Computed properties of Mg5Zr3 (I4/mmm)

Mg5Zr3 was derived from Mg5Sc3 (I4/mmm) by replacing Sc by Zr.

r2SCAN: meta-GGA DFT (our DFT code), gave the structure
HSE06: hybrid DFT (our DFT code), relaxed for itself
PBEsol: plane-wave DFT (our DFT code), relaxed for itself
MACE-MPA-0: machine-learned potential, relaxed for itself

Computing times, on virtual CPUs of a shared AMD EPYC server
Method | k-points | One run
r2SCAN (our DFT code) | 8×8×8 | 46 s on 1 CPU
r2SCAN (VASP) | 8×8×8 | not given
PBEsol (our DFT code) | 8×8×8 | 28 s on 1 CPU
HSE06 (our DFT code) | 7×7×7 | 43 s on 8 CPUs
MACE-MPA-0 | n/a | under 1 s on 1 CPU
One run is the wall time to compute the 8-atom cell from scratch, at fixed geometry with those k-points, plus any analysis of its bands, orbitals and charges, which differs between methods.

The cell's proportions changed by 53% as it relaxed. A machine-learned potential finds that this structure, once disturbed, distorts and gains at least 11 meV per atom. HSE06 tends to make a metal's bands too wide and its moments too large, so a GGA is often nearer to measurement. The density of states is a broadened average over interpolated bands, and can be 20% or more from the value at the Fermi level itself.

Method | Formation energy (eV/atom) | Volume per atom (Å³) | Bulk modulus (GPa) | Density of states at E_F (states/eV per atom)
r2SCAN | 0.085 | 22.14 | n/a | 0.96
HSE06 | 0.108 | 22.10 | n/a | 0.79
PBEsol | 0.090 | 21.53 | n/a | 0.99
MACE-MPA-0 | 0.060 | 22.40 | 65 | n/a

It has no band gap in r2SCAN, and the states at the Fermi level are mainly Zr d. It has none in HSE06 either.

At 0 K, MACE-MPA-0 finds no imaginary vibration in a supercell of 32 atoms. In r2SCAN it is unstable against its elements.

The crystal is tetragonal, I4/mmm (No. 139), with a = 4.345 Å, c = 18.760 Å. Its sites are Mg 2b (0, 0, 1/2), 8g (0, 1/2, 0.1229); Zr 2a (0, 0, 0), 4e (0, 0, 0.2408).